Relaxed structures: Ta3Nb5P8

In Ta3Nb5P8, one Nb atom in 10 (site 3 of 4) was replaced by Ti, Mo or W. All runs used one cell of 32 atoms, in which the atoms and the lattice relaxed.

Ta3Nb5P8 (Amm2), relaxed in r2SCAN (our DFT code):
{"group": "Amm2", "cell": {"a": 3.331, "b": 6.66, "c": 22.937}, "sites": [["Nb", "2a", 0, 0, 0.2498], ["Nb", "2b", 0.5, 0, 0.3748], ["Nb", "2b", 0.5, 0, 0.8748], ["Nb", "4e", 0.5, 0.25, 0.0003], ["P", "2a", 0, 0, 0.4586], ["P", "2a", 0, 0, 0.9586], ["P", "2b", 0.5, 0, 0.0841], ["P", "2b", 0.5, 0, 0.5839], ["P", "4d", 0, 0.2498, 0.8333], ["P", "4e", 0.5, 0.2495, 0.7085], ["Ta", "2a", 0, 0, 0.75], ["Ta", "4d", 0, 0.2495, 0.6254]]}

Ta3Nb5P8 (Amm2), relaxed in PBEsol (our DFT code):
{"group": "Amm2", "cell": {"a": 3.317, "b": 6.624, "c": 22.626}, "sites": [["Nb", "2a", 0, 0, 0.3746], ["Nb", "2a", 0, 0, 0.8746], ["Nb", "2b", 0.5, 0, 0.2499], ["Nb", "4d", 0, 0.25, 0], ["P", "2a", 0, 0, 0.0839], ["P", "2a", 0, 0, 0.5837], ["P", "2b", 0.5, 0, 0.4586], ["P", "2b", 0.5, 0, 0.9585], ["P", "4d", 0, 0.25, 0.7088], ["P", "4e", 0.5, 0.25, 0.3336], ["Ta", "2b", 0.5, 0, 0.7501], ["Ta", "4e", 0.5, 0.2496, 0.6254]]}

Ta3Nb5P8 (Amm2), relaxed in N12 (VASP):
{"group": "Amm2", "cell": {"a": 3.29, "b": 6.571, "c": 22.415}, "sites": [["Nb", "2a", 0, 0, 0.3747], ["Nb", "2a", 0, 0, 0.8747], ["Nb", "2b", 0.5, 0, 0.2498], ["Nb", "4d", 0, 0.25, 0], ["P", "2a", 0, 0, 0.0839], ["P", "2a", 0, 0, 0.5838], ["P", "2b", 0.5, 0, 0.4586], ["P", "2b", 0.5, 0, 0.9586], ["P", "4d", 0, 0.2499, 0.7088], ["P", "4e", 0.5, 0.25, 0.8337], ["Ta", "2b", 0.5, 0, 0.75], ["Ta", "4e", 0.5, 0.2497, 0.6253]]}

Ta3Nb5P8 (Amm2), relaxed in r2SCAN+SOC (our DFT code):
{"group": "Amm2", "cell": {"a": 3.332, "b": 6.659, "c": 22.925}, "sites": [["Nb", "2a", 0, 0, 0.2498], ["Nb", "2b", 0.5, 0, 0.3748], ["Nb", "2b", 0.5, 0, 0.8748], ["Nb", "4e", 0.5, 0.25, 0.0003], ["P", "2a", 0, 0, 0.4586], ["P", "2a", 0, 0, 0.9586], ["P", "2b", 0.5, 0, 0.0841], ["P", "2b", 0.5, 0, 0.5839], ["P", "4d", 0, 0.2498, 0.8333], ["P", "4e", 0.5, 0.2494, 0.7085], ["Ta", "2a", 0, 0, 0.75], ["Ta", "4d", 0, 0.2494, 0.6254]]}

Ti substituting for Nb (site 3 of 4) in Ta3Nb5P8 (Amm2), 1 in 10, relaxed in r2SCAN (our DFT code):
32
Lattice="0 6.6566 0 6.6596 0 0 -3.3298 3.3283 -11.4525" pbc="T T T"
Nb 0 4.991 -11.442
Nb 3.33 4.991 -11.442
Nb 0 8.322 -11.442
Nb 3.33 8.322 -11.442
P 0 3.328 -9.519
P 3.33 3.328 -9.519
P -0.002 6.657 -9.524
P 3.332 6.657 -9.524
Ta -1.665 4.996 -8.565
Ta 1.665 4.999 -8.562
Ta -1.665 8.318 -8.565
Ta 1.665 8.315 -8.562
P -0.004 4.982 -6.669
P 3.334 4.982 -6.669
P -0.004 8.331 -6.669
P 3.334 8.331 -6.669
Ti -1.665 3.328 -5.74
Nb 1.665 3.328 -5.727
Ta -1.665 6.657 -5.732
Ta 1.665 6.657 -5.744
P 4.995 1.67 -3.852
P 4.995 4.987 -3.852
P 1.665 1.665 -3.824
P 1.665 4.992 -3.824
Nb 0.009 3.328 -2.871
Nb 3.321 3.328 -2.871
Nb -0.009 6.657 -2.879
Nb 3.339 6.657 -2.879
P 4.995 3.328 -0.951
P 1.665 6.657 -0.955
P 4.995 6.657 -0.95
P 1.665 3.328 -0.947

Ti substituting for Nb (site 3 of 4) in Ta3Nb5P8 (Amm2), 1 in 10, relaxed in PBEsol (our DFT code):
32
Lattice="0 6.6358 0 6.6255 0 0 -3.3127 3.3179 -11.2711" pbc="T T T"
Nb 0 4.975 -11.267
Nb 3.313 4.975 -11.267
Nb 0 8.296 -11.267
Nb 3.313 8.296 -11.267
P 0 3.318 -9.371
P 3.313 3.318 -9.371
P -0.001 6.636 -9.375
P 3.313 6.636 -9.375
Ta -1.656 4.979 -8.442
Ta 1.656 4.982 -8.438
Ta -1.656 8.293 -8.442
Ta 1.656 8.289 -8.438
P -0.007 4.96 -6.555
P 3.319 4.96 -6.555
P -0.007 8.312 -6.555
P 3.319 8.312 -6.555
Ta 1.656 6.636 -5.655
Ti -1.656 3.318 -5.65
Nb 1.656 3.318 -5.638
Ta -1.656 6.636 -5.645
P 1.656 1.658 -3.754
P 4.969 1.669 -3.784
P 1.656 4.977 -3.754
P 4.969 4.966 -3.784
Nb 0.006 3.318 -2.822
Nb 3.307 3.318 -2.822
Nb -0.008 6.636 -2.831
Nb 3.321 6.636 -2.831
P 1.656 3.318 -0.928
P 4.969 3.318 -0.932
P 1.656 6.636 -0.938
P 4.969 6.636 -0.931

Ti substituting for Nb (site 3 of 4) in Ta3Nb5P8 (Amm2), 1 in 10, relaxed in N12 (VASP):
32
Lattice="0 6.5752 0 6.5774 0 0 -3.2887 3.2876 -11.1566" pbc="T T T"
Nb 0 4.93 -11.153
Nb 3.289 4.93 -11.153
Nb 0 8.22 -11.153
Nb 3.289 8.22 -11.153
P 0 3.288 -9.275
P 3.289 3.288 -9.275
P 0 6.575 -9.278
P 3.289 6.575 -9.278
Ta -1.644 4.932 -8.356
Ta 1.644 4.935 -8.352
Ta -1.644 8.218 -8.356
Ta 1.644 8.215 -8.352
P -0.009 4.912 -6.485
P 3.298 4.912 -6.485
P -0.009 8.238 -6.485
P 3.298 8.238 -6.485
Ti -1.644 3.288 -5.592
Nb 1.644 3.288 -5.579
Ta -1.644 6.575 -5.59
Ta 1.644 6.575 -5.597
P 1.644 1.642 -3.715
P 4.933 1.657 -3.749
P 1.644 4.933 -3.715
P 4.933 4.918 -3.749
Nb 0.004 3.288 -2.796
Nb 3.285 3.288 -2.796
Nb -0.009 6.575 -2.804
Nb 3.298 6.575 -2.804
P 1.644 3.288 -0.92
P 4.933 3.288 -0.923
P 1.644 6.575 -0.929
P 4.933 6.575 -0.922

Ti substituting for Nb (site 3 of 4) in Ta3Nb5P8 (Amm2), 1 in 10, relaxed in r2SCAN+SOC (our DFT code):
32
Lattice="0 6.6581 0 6.6584 0 0 -3.3292 3.3291 -11.4472" pbc="T T T"
Nb 0 4.992 -11.436
Nb 3.329 4.992 -11.436
Nb 0 8.324 -11.436
Nb 3.329 8.324 -11.436
P 0 3.329 -9.515
P 3.329 3.329 -9.515
P -0.002 6.658 -9.519
P 3.331 6.658 -9.519
Ta -1.665 4.997 -8.561
Ta 1.665 5 -8.558
Ta -1.665 8.319 -8.561
Ta 1.665 8.316 -8.558
P -0.004 4.983 -6.666
P 3.333 4.983 -6.666
P -0.004 8.333 -6.666
P 3.333 8.333 -6.666
Ti -1.665 3.329 -5.738
Nb 1.665 3.329 -5.725
Ta -1.665 6.658 -5.73
Ta 1.665 6.658 -5.742
P 4.994 1.67 -3.85
P 4.994 4.988 -3.85
P 1.665 1.665 -3.823
P 1.665 4.994 -3.823
Nb 0.009 3.329 -2.869
Nb 3.32 3.329 -2.869
Nb -0.009 6.658 -2.877
Nb 3.338 6.658 -2.877
P 4.994 3.329 -0.951
P 1.665 6.658 -0.955
P 1.665 3.329 -0.946
P 4.994 6.658 -0.949

Ti substituting for Nb (site 3 of 4) in Ta3Nb5P8 (Amm2), 1 in 10, relaxed in HSE06 (our DFT code):
32
Lattice="0 6.638 0 6.6178 0 0 -3.3089 3.319 -11.3656" pbc="T T T"
Nb -3.307 4.978 -11.362
Nb -0.002 4.978 -11.362
Nb -3.307 8.298 -11.362
Nb -0.002 8.298 -11.362
P 0.001 3.319 -9.46
P 3.308 3.319 -9.46
P -0.001 6.638 -9.462
P 3.31 6.638 -9.462
Ta -1.654 4.98 -8.51
Ta 1.654 4.984 -8.507
Ta -1.654 8.296 -8.51
Ta 1.654 8.292 -8.507
P -0.005 4.962 -6.614
P 3.314 4.962 -6.614
P -0.005 8.314 -6.614
P 3.314 8.314 -6.614
Ti -1.654 3.319 -5.691
Nb 1.654 3.319 -5.68
Ta -1.654 6.638 -5.685
Ta 1.654 6.638 -5.699
P 1.654 1.66 -3.785
P 4.963 1.669 -3.814
P 1.654 4.978 -3.785
P 4.963 4.969 -3.814
Nb 0.008 3.319 -2.84
Nb 3.3 3.319 -2.84
Nb -0.009 6.638 -2.848
Nb 3.318 6.638 -2.848
P 1.654 3.319 -0.938
P 4.963 3.319 -0.941
P 1.654 6.638 -0.948
P 4.963 6.638 -0.941

Mo substituting for Nb (site 3 of 4) in Ta3Nb5P8 (Amm2), 1 in 10, relaxed in r2SCAN (our DFT code):
32
Lattice="0 6.649 0 6.6663 0 0 -3.3331 3.3245 -11.3958" pbc="T T T"
Nb -0.001 4.988 -11.391
Nb 3.334 4.988 -11.391
Nb -0.001 8.31 -11.391
Nb 3.334 8.31 -11.391
P 0 3.325 -9.479
P 3.333 3.325 -9.479
P 0.003 6.649 -9.479
P 3.331 6.649 -9.479
Ta -1.667 4.989 -8.527
Ta 1.667 4.984 -8.526
Ta -1.667 8.309 -8.527
Ta 1.667 8.314 -8.526
P -0.014 4.97 -6.63
P 3.347 4.97 -6.63
P -0.014 8.328 -6.63
P 3.347 8.328 -6.63
Mo -1.667 3.325 -5.705
Nb 1.667 3.325 -5.693
Ta -1.667 6.649 -5.705
Ta 1.667 6.649 -5.682
P 1.667 1.661 -3.796
P 5 1.676 -3.822
P 1.667 4.988 -3.796
P 5 4.973 -3.822
Nb -0.013 3.325 -2.865
Nb 3.347 3.325 -2.865
Nb -0.004 6.649 -2.868
Nb 3.337 6.649 -2.868
P 1.667 3.325 -0.953
P 1.667 6.649 -0.952
P 5 6.649 -0.954
P 5 3.325 -0.946

Mo substituting for Nb (site 3 of 4) in Ta3Nb5P8 (Amm2), 1 in 10, relaxed in PBEsol (our DFT code):
32
Lattice="0 6.6125 0 6.6237 0 0 -3.3118 3.3062 -11.2767" pbc="T T T"
P 0.001 3.306 -9.385
P 3.311 3.306 -9.385
P 0.002 6.612 -9.383
P 3.309 6.612 -9.383
Ta -1.656 4.959 -8.443
Ta 1.656 4.956 -8.441
Ta -1.656 8.266 -8.443
Ta 1.656 8.269 -8.441
P -0.013 4.94 -6.556
P 3.325 4.94 -6.556
P -0.013 8.285 -6.556
P 3.325 8.285 -6.556
Mo -1.656 3.306 -5.644
Nb 1.656 3.306 -5.63
Ta -1.656 6.612 -5.646
Ta 1.656 6.612 -5.625
P 4.968 1.667 -3.775
P 4.968 4.946 -3.775
P 1.656 1.653 -3.748
P 1.656 4.959 -3.748
Nb -0.012 3.306 -2.836
Nb 3.324 3.306 -2.836
Nb -0.004 6.612 -2.838
Nb 3.316 6.612 -2.838
P 1.656 3.306 -0.942
P 4.968 3.306 -0.935
P 1.656 6.612 -0.94
P 4.968 6.612 -0.942
Nb 0.001 1.654 -0.001
Nb 3.311 1.654 -0.001
Nb 0.001 4.958 -0.001
Nb 3.311 4.958 -0.001

Mo substituting for Nb (site 3 of 4) in Ta3Nb5P8 (Amm2), 1 in 10, relaxed in N12 (VASP):
32
Lattice="0 6.563 0 6.5722 0 0 -3.2861 3.2815 -11.1628" pbc="T T T"
P 0.001 3.282 -9.291
P 3.285 3.282 -9.291
P 0.002 6.563 -9.288
P 3.284 6.563 -9.288
Ta -1.643 4.921 -8.361
Ta 1.643 4.918 -8.359
Ta -1.643 8.205 -8.361
Ta 1.643 8.208 -8.359
P -0.012 4.905 -6.49
P 3.298 4.905 -6.49
P -0.012 8.221 -6.49
P 3.298 8.221 -6.49
Mo -1.643 3.282 -5.586
Nb 1.643 3.282 -5.573
Ta -1.643 6.563 -5.589
Ta 1.643 6.563 -5.57
P 1.643 1.64 -3.709
P 4.929 1.652 -3.735
P 1.643 4.923 -3.709
P 4.929 4.911 -3.735
Nb -0.011 3.282 -2.807
Nb 3.297 3.282 -2.807
Nb -0.004 6.563 -2.807
Nb 3.29 6.563 -2.807
P 1.643 3.282 -0.932
P 4.929 3.281 -0.925
P 1.643 6.563 -0.929
P 4.929 6.563 -0.93
Nb 0.001 1.642 -0.001
Nb 3.285 1.642 -0.001
Nb 0.001 4.921 -0.001
Nb 3.285 4.921 -0.001

Mo substituting for Nb (site 3 of 4) in Ta3Nb5P8 (Amm2), 1 in 10, relaxed in r2SCAN+SOC (our DFT code):
32
Lattice="0 6.6483 0 6.6621 0 0 -3.331 3.3241 -11.3999" pbc="T T T"
Nb -0.001 4.988 -11.395
Nb 3.332 4.988 -11.395
Nb -0.001 8.309 -11.395
Nb 3.332 8.309 -11.395
P 0 3.324 -9.482
P 3.331 3.324 -9.482
P 0.003 6.648 -9.482
P 3.328 6.648 -9.482
Ta -1.666 4.989 -8.53
Ta 1.666 4.982 -8.529
Ta -1.666 8.308 -8.53
Ta 1.666 8.314 -8.529
P -0.014 4.97 -6.632
P 3.345 4.97 -6.632
P -0.014 8.326 -6.632
P 3.345 8.326 -6.632
Mo -1.666 3.324 -5.706
Nb 1.666 3.324 -5.695
Ta -1.666 6.648 -5.706
Ta 1.666 6.648 -5.683
P 1.666 1.661 -3.798
P 4.997 1.675 -3.824
P 1.666 4.987 -3.798
P 4.997 4.973 -3.824
Nb -0.013 3.324 -2.867
Nb 3.344 3.324 -2.867
Nb -0.004 6.648 -2.869
Nb 3.335 6.648 -2.869
P 1.666 3.324 -0.954
P 1.666 6.648 -0.953
P 4.997 6.648 -0.955
P 4.997 3.324 -0.947

Mo substituting for Nb (site 3 of 4) in Ta3Nb5P8 (Amm2), 1 in 10, relaxed in HSE06 (our DFT code):
32
Lattice="0 6.6199 0 6.63 0 0 -3.315 3.31 -11.3177" pbc="T T T"
P 0.001 3.31 -9.418
P 3.314 3.31 -9.418
P 0.003 6.62 -9.414
P 3.312 6.62 -9.414
Ta -1.658 4.965 -8.465
Ta 1.658 4.96 -8.463
Ta -1.658 8.275 -8.465
Ta 1.658 8.28 -8.463
P -0.014 4.944 -6.571
P 3.329 4.944 -6.571
P -0.014 8.296 -6.571
P 3.329 8.296 -6.571
Mo -1.658 3.31 -5.669
Ta -1.658 6.62 -5.66
Nb 1.658 3.31 -5.644
Ta 1.658 6.62 -5.646
P 1.658 1.657 -3.766
P 4.973 1.666 -3.792
P 1.658 4.963 -3.766
P 4.973 4.954 -3.792
Nb -0.013 3.31 -2.856
Nb 3.328 3.31 -2.856
Nb -0.004 6.62 -2.856
Nb 3.319 6.62 -2.856
P 1.658 3.31 -0.952
P 1.658 6.62 -0.951
P 4.973 6.62 -0.951
P 4.973 3.31 -0.946
Nb 0.001 1.658 -0.004
Nb 3.314 1.658 -0.004
Nb 0.001 4.962 -0.004
Nb 3.314 4.962 -0.004

W substituting for Nb (site 3 of 4) in Ta3Nb5P8 (Amm2), 1 in 10, relaxed in r2SCAN (our DFT code):
32
Lattice="0 6.6518 0 6.6617 0 0 -3.3308 3.3259 -11.3922" pbc="T T T"
Nb 0 4.99 -11.389
Nb 3.331 4.99 -11.389
Nb 0 8.313 -11.389
Nb 3.331 8.313 -11.389
P 0.003 3.326 -9.478
P 3.328 3.326 -9.478
P 0.002 6.652 -9.476
P 3.329 6.652 -9.476
Ta -1.665 4.987 -8.526
Ta 1.665 4.986 -8.522
Ta -1.665 8.317 -8.526
Ta 1.665 8.318 -8.522
P -0.016 4.972 -6.627
P 3.347 4.972 -6.627
P -0.016 8.331 -6.627
P 3.347 8.331 -6.627
W -1.665 3.326 -5.701
Nb 1.665 3.326 -5.686
Ta -1.665 6.652 -5.701
Ta 1.665 6.652 -5.68
P 1.665 1.659 -3.794
P 4.996 1.679 -3.821
P 1.665 4.993 -3.794
P 4.996 4.972 -3.821
Nb -0.011 3.326 -2.866
Nb 3.342 3.326 -2.866
Nb -0.003 6.652 -2.867
Nb 3.334 6.652 -2.867
P 1.665 3.326 -0.953
P 1.665 6.652 -0.952
P 4.996 6.652 -0.955
P 4.996 3.326 -0.948

W substituting for Nb (site 3 of 4) in Ta3Nb5P8 (Amm2), 1 in 10, relaxed in PBEsol (our DFT code):
32
Lattice="0 6.6147 0 6.6215 0 0 -3.3108 3.3074 -11.2754" pbc="T T T"
P 0.003 3.307 -9.386
P 3.308 3.307 -9.386
P 0.001 6.615 -9.382
P 3.309 6.615 -9.382
Ta -1.655 4.958 -8.443
Ta 1.655 4.958 -8.44
Ta -1.655 8.272 -8.443
Ta 1.655 8.272 -8.44
P -0.013 4.944 -6.556
P 3.324 4.944 -6.556
P -0.013 8.286 -6.556
P 3.324 8.286 -6.556
W -1.655 3.307 -5.641
Nb 1.655 3.307 -5.626
Ta -1.655 6.615 -5.643
Ta 1.655 6.615 -5.624
P 4.966 1.668 -3.773
P 4.966 4.947 -3.773
P 1.655 1.651 -3.747
P 1.655 4.964 -3.747
Nb -0.009 3.307 -2.836
Nb 3.32 3.307 -2.836
Nb -0.003 6.615 -2.837
Nb 3.314 6.615 -2.837
P 1.655 3.307 -0.942
P 4.966 3.307 -0.936
P 1.655 6.615 -0.94
P 4.966 6.615 -0.942
Nb 0 1.655 -0.002
Nb 3.31 1.655 -0.002
Nb 0 4.96 -0.002
Nb 3.31 4.96 -0.002

W substituting for Nb (site 3 of 4) in Ta3Nb5P8 (Amm2), 1 in 10, relaxed in N12 (VASP):
32
Lattice="0 6.5665 0 6.5691 0 0 -3.2845 3.2833 -11.1626" pbc="T T T"
P 0.003 3.283 -9.293
P 3.282 3.283 -9.293
P 0.001 6.567 -9.288
P 3.284 6.567 -9.288
Ta -1.642 4.921 -8.362
Ta 1.642 4.922 -8.359
Ta -1.642 8.212 -8.362
Ta 1.642 8.212 -8.359
P -0.011 4.909 -6.491
P 3.296 4.909 -6.491
P -0.011 8.224 -6.491
P 3.296 8.224 -6.491
W -1.642 3.283 -5.584
Nb 1.642 3.283 -5.57
Ta -1.642 6.567 -5.587
Ta 1.642 6.567 -5.57
P 1.642 1.638 -3.708
P 4.927 1.654 -3.732
P 1.642 4.928 -3.708
P 4.927 4.913 -3.732
Nb -0.008 3.283 -2.807
Nb 3.292 3.283 -2.807
Nb -0.003 6.567 -2.806
Nb 3.288 6.567 -2.806
P 1.642 3.283 -0.931
P 4.927 3.283 -0.926
P 1.642 6.567 -0.929
P 4.927 6.567 -0.93
Nb 0 1.643 -0.003
Nb 3.284 1.643 -0.003
Nb 0 4.923 -0.003
Nb 3.284 4.923 -0.003

W substituting for Nb (site 3 of 4) in Ta3Nb5P8 (Amm2), 1 in 10, relaxed in r2SCAN+SOC (our DFT code):
32
Lattice="0 6.6466 0 6.6601 0 0 -3.33 3.3233 -11.4005" pbc="T T T"
Nb 0 4.986 -11.397
Nb 3.33 4.986 -11.397
Nb 0 8.307 -11.397
Nb 3.33 8.307 -11.397
P 0.002 3.323 -9.485
P 3.328 3.323 -9.485
P 0.002 6.647 -9.482
P 3.328 6.647 -9.482
Ta -1.665 4.984 -8.531
Ta 1.665 4.981 -8.528
Ta -1.665 8.31 -8.531
Ta 1.665 8.312 -8.528
P -0.016 4.969 -6.632
P 3.346 4.969 -6.632
P -0.016 8.324 -6.632
P 3.346 8.324 -6.632
W -1.665 3.323 -5.704
Nb 1.665 3.323 -5.69
Ta -1.665 6.647 -5.705
Ta 1.665 6.647 -5.683
P 1.665 1.658 -3.797
P 4.995 1.678 -3.825
P 1.665 4.989 -3.797
P 4.995 4.969 -3.825
Nb -0.01 3.323 -2.868
Nb 3.34 3.323 -2.868
Nb -0.003 6.647 -2.87
Nb 3.333 6.647 -2.87
P 1.665 3.323 -0.955
P 1.665 6.647 -0.954
P 4.995 6.647 -0.956
P 4.995 3.323 -0.949
